Computed properties of Zn4SnS5 (I4/mmm)

Zn4SnS5 was derived from Pb4SnS5 (I4/mmm) by replacing Pb by Zn.

Structure relaxed by r2SCAN in our DFT code. Relaxed separately: PBEsol (our DFT code), the machine-learned potential PET-OMAD-S and the hybrid HSEsol (our DFT code).

Computing times, on virtual CPUs of a shared AMD EPYC server
Method | k-points | One run
r2SCAN (our DFT code) | 8×8×8 | 88 s on 1 CPU
r2SCAN (VASP) | 8×8×8 | not given
PBEsol (our DFT code) | 8×8×8 | 42 s on 1 CPU
TASK (VASP) | 8×8×8 | not given
HSEsol (our DFT code) | 8×8×8 | 63 s on 12 CPUs
HSE06 (our DFT code) | 8×8×8 | 61 s on 12 CPUs
PET-OMAD-S | n/a | under 1 s on 1 CPU
One run is the wall time to compute the 10-atom cell from scratch, at fixed geometry with those k-points, plus any analysis of its bands, orbitals and charges, which differs between methods.

A machine-learned potential finds that this structure, once disturbed, distorts and gains at least 167 meV per atom. The formation energy's elemental references include the S8 molecule. HSEsol tends to make a metal's bands too wide and its moments too large, so a GGA is often nearer to measurement. HSEsol is HSE06's screened hybrid on PBEsol in place of PBE. The density of states is a broadened average over interpolated bands, and can be 20% or more from the value at the Fermi level itself.

Formation energy (eV/atom): r2SCAN gives −0.566, PBEsol gives −0.486, PET-OMAD-S gives −0.488
Volume per atom (Å³): r2SCAN gives 17.88, PBEsol gives 17.38, PET-OMAD-S gives 17.37, HSEsol gives 17.43
Density of states at E_F (states/eV per atom): r2SCAN gives 0.15, PBEsol gives 0.18, HSEsol gives 0.12
Highest phonon at Γ (cm⁻¹): PBEsol gives 316, PET-OMAD-S gives 306

It has no band gap in r2SCAN, and the states at the Fermi level are mainly S p, Zn s and Sn s. It has none in HSEsol or HSE06 either.

At 0 K, PBEsol finds it unstable, with imaginary vibration at the zone centre (down to 75i cm⁻¹).

The crystal is tetragonal (I4/mmm). Its primitive cell in extended XYZ format, in Å:
10
Lattice="0 -3.7246 0 -3.7246 0 0 1.8623 -1.8623 -12.887" pbc="T T T"
S -1.862 -1.862 0
S -1.862 -1.862 -10.147
S 0 -3.725 -2.74
S -1.862 -1.862 -5.215
S 0 -3.725 -7.672
Sn 0 0 0
Zn -1.862 -1.862 -7.666
Zn 0 -3.725 -5.221
Zn -1.862 -1.862 -2.796
Zn 0 -3.725 -10.091